Tetragonal BaMg2Zn2 from first principles

BaMg2Zn2 was built from SrMg2Zn2 (I4/mmm) by replacing Sr by Ba.

We optimised the atoms and lattice with plane-wave r2SCAN in our DFT code, keeping the symmetry. For comparison we relaxed it with PBEsol (our DFT code).

Computing times, on virtual CPUs of a shared AMD EPYC server
Method | k-points | One run
r2SCAN (our DFT code) | 9×9×9 | 37 s on 1 CPU
PBEsol (our DFT code) | 9×9×9 | 24 s on 1 CPU
MS2 (GPAW) | 9×9×9 | not given
MS-B86bl (VASP) | 9×9×9 | not given
HISS (our DFT code) | 7×7×7 | 49 s on 4 CPUs
HSE06 (our DFT code) | 7×7×7 | 42 s on 4 CPUs
One run is the wall time to compute the 5-atom cell from scratch, at fixed geometry with those k-points, plus any analysis of its bands, orbitals and charges, which differs between methods.

The plasma energy is the unscreened one, from the bands' slopes on the Fermi surface, which was sampled on a fine grid of its own, and not on the k-mesh. It is not the plasmon's energy, which is shifted by transitions between bands. Among metals that have been measured, Drude fits to optical data mostly come within 10% of such values for simple and noble metals. They are up to about 40% lower for transition metals and their compounds, and lower still for strongly correlated ones. The mean over directions is a root mean square. The resistivity is only the part that phonons cause in a perfect, ordered crystal, by the Boltzmann equation with harmonic phonons and no thermal expansion. In tests, half of 74 compounds measured 1.1 to 2 times r2SCAN's value, or 1.2 to 2.1 times PBEsol's, in part from their defects. A quarter measured more, carbides often several times as much, and a few about a third less than was computed. The mean over directions is the inverse of the mean conductivity, and is near a polycrystal's value.

Formation energy (eV/atom): r2SCAN gives −0.147, PBEsol gives −0.132
Volume per atom (Å³): r2SCAN gives 26.06, PBEsol gives 25.13
Resistivity from phonons at 300 K (mean over directions), in μΩ cm: r2SCAN gives 23.3, PBEsol gives 24.3
Drude plasma energy (mean over directions), in eV: r2SCAN gives 5.30, PBEsol gives 5.23

It has no band gap in r2SCAN. It has none in HISS or HSE06 either.

At 0 K, r2SCAN finds no imaginary vibration in a supercell of 135 atoms.

{"space_group": "I4/mmm (No. 139)", "abc_angstrom": [4.598, 4.598, 12.323], "angles": [90, 90, 90], "sites": [["Mg", "4d", 0, 0.5, 0.25], ["Zn", "4e", 0, 0, 0.3905], ["Ba", "2a", 0, 0, 0]]}